Relaxed structures: In3Cu2Co2Sb3

In In3Cu2Co2Sb3, every Cu atom was replaced by Ag or Au. Each began in the structure of In3Cu2Co2Sb3, and the atoms and the lattice relaxed within its symmetry.

In3Cu2Co2Sb3 (P3m1), relaxed in optPBE-vdW (VASP):
{"group": "P3m1", "cell": {"a": 4.209, "c": 13.331}, "sites": [["Co", "1a", 0, 0, 0.6558], ["Co", "1c", "2/3", "1/3", 0.152], ["Cu", "1a", 0, 0, 0.8439], ["Cu", "1c", "2/3", "1/3", 0.3463], ["In", "1a", 0, 0, 0.4402], ["In", "1c", "2/3", "1/3", 0.5717], ["In", "1c", "2/3", "1/3", 0.9342], ["Sb", "1a", 0, 0, 0.0799], ["Sb", "1b", "1/3", "2/3", 0.2472], ["Sb", "1b", "1/3", "2/3", 0.7288]]}

In3Cu2Co2Sb3 (P3m1), relaxed in HSE06 (our DFT code):
{"group": "P3m1", "cell": {"a": 4.132, "c": 13.083}, "sites": [["Co", "1a", 0, 0, 0.6558], ["Co", "1c", "2/3", "1/3", 0.1508], ["Cu", "1a", 0, 0, 0.8457], ["Cu", "1c", "2/3", "1/3", 0.3464], ["In", "1a", 0, 0, 0.4432], ["In", "1c", "2/3", "1/3", 0.5731], ["In", "1c", "2/3", "1/3", 0.935], ["Sb", "1a", 0, 0, 0.0768], ["Sb", "1b", "1/3", "2/3", 0.2449], ["Sb", "1b", "1/3", "2/3", 0.7286]]}

In3Cu2Co2Sb3 (P3m1), relaxed in HSEsol (our DFT code):
{"group": "P3m1", "cell": {"a": 4.091, "c": 12.86}, "sites": [["Co", "1a", 0, 0, 0.6559], ["Co", "1c", "2/3", "1/3", 0.1501], ["Cu", "1a", 0, 0, 0.8465], ["Cu", "1c", "2/3", "1/3", 0.3463], ["In", "1a", 0, 0, 0.4428], ["In", "1c", "2/3", "1/3", 0.5726], ["In", "1c", "2/3", "1/3", 0.9345], ["Sb", "1a", 0, 0, 0.076], ["Sb", "1b", "1/3", "2/3", 0.2458], ["Sb", "1b", "1/3", "2/3", 0.7294]]}

In3Ag2Co2Sb3 (P3m1), relaxed in PBEsol (our DFT code):
{"group": "P3m1", "cell": {"a": 4.179, "c": 13.676}, "sites": [["Ag", "1a", 0, 0, 0.8438], ["Ag", "1c", "2/3", "1/3", 0.3494], ["Co", "1a", 0, 0, 0.651], ["Co", "1c", "2/3", "1/3", 0.1495], ["In", "1a", 0, 0, 0.451], ["In", "1c", "2/3", "1/3", 0.5744], ["In", "1c", "2/3", "1/3", 0.9463], ["Sb", "1a", 0, 0, 0.0841], ["Sb", "1b", "1/3", "2/3", 0.2346], ["Sb", "1b", "1/3", "2/3", 0.7158]]}

In3Ag2Co2Sb3 (P3m1), relaxed in optPBE-vdW (VASP):
{"group": "P3m1", "cell": {"a": 4.242, "c": 14.374}, "sites": [["Ag", "1a", 0, 0, 0.8412], ["Ag", "1c", "2/3", "1/3", 0.349], ["Co", "1a", 0, 0, 0.6517], ["Co", "1c", "2/3", "1/3", 0.1495], ["In", "1a", 0, 0, 0.4518], ["In", "1c", "2/3", "1/3", 0.5756], ["In", "1c", "2/3", "1/3", 0.9471], ["Sb", "1a", 0, 0, 0.0859], ["Sb", "1b", "1/3", "2/3", 0.2333], ["Sb", "1b", "1/3", "2/3", 0.7148]]}

In3Ag2Co2Sb3 (P3m1), relaxed in HSEsol (our DFT code):
{"group": "P3m1", "cell": {"a": 4.131, "c": 13.796}, "sites": [["Ag", "1a", 0, 0, 0.8421], ["Ag", "1c", "2/3", "1/3", 0.3505], ["Co", "1a", 0, 0, 0.6501], ["Co", "1c", "2/3", "1/3", 0.1494], ["In", "1a", 0, 0, 0.4545], ["In", "1c", "2/3", "1/3", 0.5755], ["In", "1c", "2/3", "1/3", 0.9481], ["Sb", "1a", 0, 0, 0.0839], ["Sb", "1b", "1/3", "2/3", 0.2333], ["Sb", "1b", "1/3", "2/3", 0.7126]]}

In3Au2Co2Sb3 (P3m1), relaxed in PBEsol (our DFT code):
{"group": "P3m1", "cell": {"a": 4.218, "c": 13.333}, "sites": [["Au", "1a", 0, 0, 0.8462], ["Au", "1c", "2/3", "1/3", 0.3508], ["Co", "1a", 0, 0, 0.6505], ["Co", "1c", "2/3", "1/3", 0.1475], ["In", "1a", 0, 0, 0.4491], ["In", "1c", "2/3", "1/3", 0.5763], ["In", "1c", "2/3", "1/3", 0.9416], ["Sb", "1a", 0, 0, 0.0827], ["Sb", "1b", "1/3", "2/3", 0.2366], ["Sb", "1b", "1/3", "2/3", 0.7187]]}

In3Au2Co2Sb3 (P3m1), relaxed in optPBE-vdW (VASP):
{"group": "P3m1", "cell": {"a": 4.298, "c": 13.825}, "sites": [["Au", "1a", 0, 0, 0.844], ["Au", "1c", "2/3", "1/3", 0.3519], ["Co", "1a", 0, 0, 0.6495], ["Co", "1c", "2/3", "1/3", 0.1486], ["In", "1a", 0, 0, 0.4493], ["In", "1c", "2/3", "1/3", 0.5772], ["In", "1c", "2/3", "1/3", 0.9417], ["Sb", "1a", 0, 0, 0.0852], ["Sb", "1b", "1/3", "2/3", 0.2358], ["Sb", "1b", "1/3", "2/3", 0.7167]]}

In3Au2Co2Sb3 (P3m1), relaxed in HSE06 (our DFT code):
{"group": "P3m1", "cell": {"a": 4.202, "c": 13.599}, "sites": [["Au", "1a", 0, 0, 0.8446], ["Au", "1c", "2/3", "1/3", 0.3529], ["Co", "1a", 0, 0, 0.6502], ["Co", "1c", "2/3", "1/3", 0.1464], ["In", "1a", 0, 0, 0.4523], ["In", "1c", "2/3", "1/3", 0.5781], ["In", "1c", "2/3", "1/3", 0.9418], ["Sb", "1a", 0, 0, 0.0819], ["Sb", "1b", "1/3", "2/3", 0.2356], ["Sb", "1b", "1/3", "2/3", 0.7161]]}

In3Au2Co2Sb3 (P3m1), relaxed in HSEsol (our DFT code):
{"group": "P3m1", "cell": {"a": 4.162, "c": 13.399}, "sites": [["Au", "1a", 0, 0, 0.8453], ["Au", "1c", "2/3", "1/3", 0.3523], ["Co", "1a", 0, 0, 0.6504], ["Co", "1c", "2/3", "1/3", 0.1461], ["In", "1a", 0, 0, 0.4522], ["In", "1c", "2/3", "1/3", 0.5776], ["In", "1c", "2/3", "1/3", 0.9418], ["Sb", "1a", 0, 0, 0.0813], ["Sb", "1b", "1/3", "2/3", 0.2359], ["Sb", "1b", "1/3", "2/3", 0.7171]]}

In3Ag2Co2Sb3 (P3m1), held on the lattice of In3Cu2Co2Sb3, relaxed in r2SCAN (our DFT code):
{"group": "P3m1", "cell": {"a": 4.157, "c": 12.897}, "sites": [["Ag", "1a", 0, 0, 0.8481], ["Ag", "1c", "2/3", "1/3", 0.3512], ["Co", "1a", 0, 0, 0.6509], ["Co", "1c", "2/3", "1/3", 0.148], ["In", "1a", 0, 0, 0.4498], ["In", "1c", "2/3", "1/3", 0.5745], ["In", "1c", "2/3", "1/3", 0.943], ["Sb", "1a", 0, 0, 0.0796], ["Sb", "1b", "1/3", "2/3", 0.2373], ["Sb", "1b", "1/3", "2/3", 0.7175]]}

In3Ag2Co2Sb3 (P3m1), held on the lattice of In3Cu2Co2Sb3, relaxed in PBEsol (our DFT code):
{"group": "P3m1", "cell": {"a": 4.13, "c": 12.816}, "sites": [["Ag", "1a", 0, 0, 0.8481], ["Ag", "1c", "2/3", "1/3", 0.3503], ["Co", "1a", 0, 0, 0.6511], ["Co", "1c", "2/3", "1/3", 0.1477], ["In", "1a", 0, 0, 0.4489], ["In", "1c", "2/3", "1/3", 0.5742], ["In", "1c", "2/3", "1/3", 0.9424], ["Sb", "1a", 0, 0, 0.0799], ["Sb", "1b", "1/3", "2/3", 0.2376], ["Sb", "1b", "1/3", "2/3", 0.7198]]}

In3Ag2Co2Sb3 (P3m1), held on the lattice of In3Cu2Co2Sb3, relaxed in optPBE-vdW (VASP):
{"group": "P3m1", "cell": {"a": 4.209, "c": 13.334}, "sites": [["Ag", "1a", 0, 0, 0.8462], ["Ag", "1c", "2/3", "1/3", 0.3505], ["Co", "1a", 0, 0, 0.6507], ["Co", "1c", "2/3", "1/3", 0.1486], ["In", "1a", 0, 0, 0.4498], ["In", "1c", "2/3", "1/3", 0.5745], ["In", "1c", "2/3", "1/3", 0.944], ["Sb", "1a", 0, 0, 0.0813], ["Sb", "1b", "1/3", "2/3", 0.2362], ["Sb", "1b", "1/3", "2/3", 0.7182]]}

In3Ag2Co2Sb3 (P3m1), held on the lattice of In3Cu2Co2Sb3, relaxed in HSEsol (our DFT code):
{"group": "P3m1", "cell": {"a": 4.091, "c": 12.861}, "sites": [["Ag", "1a", 0, 0, 0.8476], ["Ag", "1c", "2/3", "1/3", 0.3504], ["Co", "1a", 0, 0, 0.6511], ["Co", "1c", "2/3", "1/3", 0.1476], ["In", "1a", 0, 0, 0.4513], ["In", "1c", "2/3", "1/3", 0.575], ["In", "1c", "2/3", "1/3", 0.9436], ["Sb", "1a", 0, 0, 0.0792], ["Sb", "1b", "1/3", "2/3", 0.2366], ["Sb", "1b", "1/3", "2/3", 0.7176]]}
